K2CuAgHf2Te6 (Amm2)

This crystal was derived from KCuHfS3 (Cmcm) by replacing 50% of the Cu by Ag in an ordered pattern, then replacing S by Te.

Structure relaxed by r2SCAN in the program VASP. Also run on that structure: the hybrid HSE06 (VASP). Relaxed separately: PBEsol (GPAW).

Computing times, on virtual CPUs of a shared Intel Xeon server
Method | k-points | One run
r2SCAN (VASP) | 7×7×3 | not given
PBEsol (GPAW) | 7×7×3 | 4.1 min on 8 CPUs
SCAN (GPAW) | 7×7×3 | 20 min on 8 CPUs
HSE06 (VASP) | 4×4×2 | not given
One run is the wall time to compute the 12-atom cell from scratch, at fixed geometry with those k-points, plus any analysis of its bands, orbitals and charges, which differs between methods.

Spin-orbit coupling is left out of the properties listed below, though the crystal holds Te. Optical values are for the mean permittivity over polarisations, from direct transitions, broadened by 0.1 eV or more, and lack excitons, local fields and phonons. They have a k-mesh of their own (10×10×4), which can leave them a few per cent off. For HSE06 they come from the transitions of r2SCAN, all moved by the difference between the direct gaps, which can jump by a few tenths of an eV where that gap changes its k-point or its bands. The onset of absorption is not the band gap. In tests on known crystals, it was typically 23% too low in PBEsol and 8% too low in r2SCAN, but 9% too high with the hybrid HSE06.

data_K2CuAgHf2Te6
_symmetry_space_group_name_H-M 'Amm2'
_symmetry_Int_Tables_number 38
_cell_length_a 11.032
_cell_length_b 4.173
_cell_length_c 15.685
_cell_angle_alpha 90
_cell_angle_beta 90
_cell_angle_gamma 90
loop_
_atom_site_label
_atom_site_fract_x
_atom_site_fract_y
_atom_site_fract_z
Te1 0.5 0 0.9256
Te2 0 0 0.0653
Te3 0.1976 0 0.3759
Te4 0.2867 0 0.6281
K1 0.5 0 0.2435
K2 0 0 0.7524
Ag1 0.5 0 0.5412
Cu1 0 0 0.4652
Hf1 0.2492 0 0.9994

Hf has 6 Te at 2.90 to 3.00 Å.

Property | Method and value
Band gap (eV) | r2SCAN gives 0.06, HSE06 gives 0.39, PBEsol gives 0.00
Formation energy (eV/atom) | r2SCAN gives −0.888, PBEsol gives −0.727
Volume per atom (Å³) | r2SCAN gives 30.09, PBEsol gives 28.64
Onset of strong absorption (10 per μm), in eV | r2SCAN gives 1.58, HSE06 gives 1.80
Reflectance at 589 nm (%) | r2SCAN gives 39.3, HSE06 gives 36.0, PBEsol gives 40.5
Refractive index at 589 nm | r2SCAN gives 3.75, HSE06 gives 3.75, PBEsol gives 3.27

The r2SCAN gap is so narrow that the bands may be crossed or inverted.

At 0 K, the machine-learned potential SevenNet-0 finds a vibration that is very soft or unstable.